Relaxed structures: Nb3WC2

A uniaxial stress strained Nb3WC2 along [001]. Positive strain is tensile. Indices refer to the conventional cell of the ordered crystal (Cm). On the hexagonal axes of the simpler crystal in which Nb and W aren't told apart, [001] is of the type <10-10>. The atoms and the rest of the lattice relaxed, so that the only stress is the imposed one.

Nb3WC2 (Cm), -1% uniaxial strain along [001], relaxed in r2SCAN (VASP):
{"group": "Cm", "cell": {"a": 11.122, "b": 3.12, "c": 5.34, "beta": 118.52}, "sites": [["C", "2a", 0.001, 0, 0.0034], ["C", "2a", 0.0024, 0.5, 0.5], ["Nb", "2a", 0.1268, 0.5, 0.9593], ["Nb", "2a", 0.3727, 0.5, 0.5409], ["Nb", "2a", 0.3744, 0, 0.0405], ["W", "2a", 0.1227, 0, 0.4561]]}

Nb3WC2 (Cm), -1% uniaxial strain along [001], relaxed in PBEsol (VASP):
{"group": "Cm", "cell": {"a": 11.049, "b": 3.1, "c": 5.307, "beta": 118.52}, "sites": [["C", "2a", 0.0009, 0, 0.0029], ["C", "2a", 0.0021, 0.5, 0.5001], ["Nb", "2a", 0.1265, 0.5, 0.9591], ["Nb", "2a", 0.3733, 0.5, 0.5414], ["Nb", "2a", 0.3747, 0, 0.0406], ["W", "2a", 0.1225, 0, 0.4559]]}

Nb3WC2 (Cm), -0.5% uniaxial strain along [001], relaxed in r2SCAN (VASP):
{"group": "Cm", "cell": {"a": 11.135, "b": 3.116, "c": 5.367, "beta": 118.77}, "sites": [["C", "2a", 0.001, 0, 0.0034], ["C", "2a", 0.0024, 0.5, 0.4999], ["Nb", "2a", 0.1267, 0.5, 0.9595], ["Nb", "2a", 0.3728, 0.5, 0.5406], ["Nb", "2a", 0.3744, 0, 0.0402], ["W", "2a", 0.1226, 0, 0.4563]]}

Nb3WC2 (Cm), -0.5% uniaxial strain along [001], relaxed in PBEsol (VASP):
{"group": "Cm", "cell": {"a": 11.063, "b": 3.096, "c": 5.334, "beta": 118.77}, "sites": [["C", "2a", 0.0009, 0, 0.0029], ["C", "2a", 0.0022, 0.5, 0.5001], ["Nb", "2a", 0.1264, 0.5, 0.9593], ["Nb", "2a", 0.3734, 0.5, 0.5412], ["Nb", "2a", 0.3748, 0, 0.0404], ["W", "2a", 0.1224, 0, 0.456]]}

Nb3WC2 (Cm), +0.5% uniaxial strain along [001], relaxed in r2SCAN (VASP):
{"group": "Cm", "cell": {"a": 11.128, "b": 3.107, "c": 5.421, "beta": 118.96}, "sites": [["C", "2a", 0.0009, 0, 0.9984], ["C", "2a", 0.0025, 0.5, 0.5051], ["Nb", "2a", 0.1265, 0.5, 0.293], ["Nb", "2a", 0.3731, 0.5, 0.206], ["Nb", "2a", 0.3745, 0, 0.7093], ["W", "2a", 0.1224, 0, 0.7882]]}

Nb3WC2 (Cm), +0.5% uniaxial strain along [001], relaxed in PBEsol (VASP):
{"group": "Cm", "cell": {"a": 11.057, "b": 3.088, "c": 5.388, "beta": 118.97}, "sites": [["C", "2a", 0.0009, 0, 0.9987], ["C", "2a", 0.0022, 0.5, 0.5044], ["Nb", "2a", 0.1262, 0.5, 0.2927], ["Nb", "2a", 0.3736, 0.5, 0.2064], ["Nb", "2a", 0.3749, 0, 0.7097], ["W", "2a", 0.1222, 0, 0.7881]]}

Nb3WC2 (Cm), +1% uniaxial strain along [001], relaxed in r2SCAN (VASP):
{"group": "Cm", "cell": {"a": 11.122, "b": 3.104, "c": 5.448, "beta": 119.02}, "sites": [["C", "2a", 0.0009, 0, 0.9983], ["C", "2a", 0.0025, 0.5, 0.5052], ["Nb", "2a", 0.1265, 0.5, 0.2925], ["Nb", "2a", 0.3732, 0.5, 0.2065], ["Nb", "2a", 0.3746, 0, 0.7097], ["W", "2a", 0.1224, 0, 0.7878]]}

Nb3WC2 (Cm), +1% uniaxial strain along [001], relaxed in PBEsol (VASP):
{"group": "Cm", "cell": {"a": 11.052, "b": 3.084, "c": 5.415, "beta": 119.02}, "sites": [["C", "2a", 0.0009, 0, 0.9986], ["C", "2a", 0.0022, 0.5, 0.5045], ["Nb", "2a", 0.1262, 0.5, 0.2923], ["Nb", "2a", 0.3737, 0.5, 0.2068], ["Nb", "2a", 0.3749, 0, 0.7101], ["W", "2a", 0.1221, 0, 0.7877]]}

Nb3WC2 (Cm), +1% uniaxial strain along [001], other dimensions held, relaxed in r2SCAN (VASP):
{"group": "Cm", "cell": {"a": 11.161, "b": 3.111, "c": 5.448, "beta": 119.13}, "sites": [["C", "2a", 0.001, 0, 0.9984], ["C", "2a", 0.0025, 0.5, 0.5052], ["Nb", "2a", 0.1263, 0.5, 0.2931], ["Nb", "2a", 0.3733, 0.5, 0.2059], ["Nb", "2a", 0.3748, 0, 0.7093], ["W", "2a", 0.1221, 0, 0.7882]]}

Nb3WC2 (Cm), +1% uniaxial strain along [001], other dimensions held, relaxed in PBEsol (VASP):
{"group": "Cm", "cell": {"a": 11.091, "b": 3.092, "c": 5.415, "beta": 119.16}, "sites": [["C", "2a", 0.0009, 0, 0.9987], ["C", "2a", 0.0022, 0.5, 0.5045], ["Nb", "2a", 0.126, 0.5, 0.2929], ["Nb", "2a", 0.3738, 0.5, 0.2062], ["Nb", "2a", 0.3752, 0, 0.7096], ["W", "2a", 0.1219, 0, 0.7882]]}
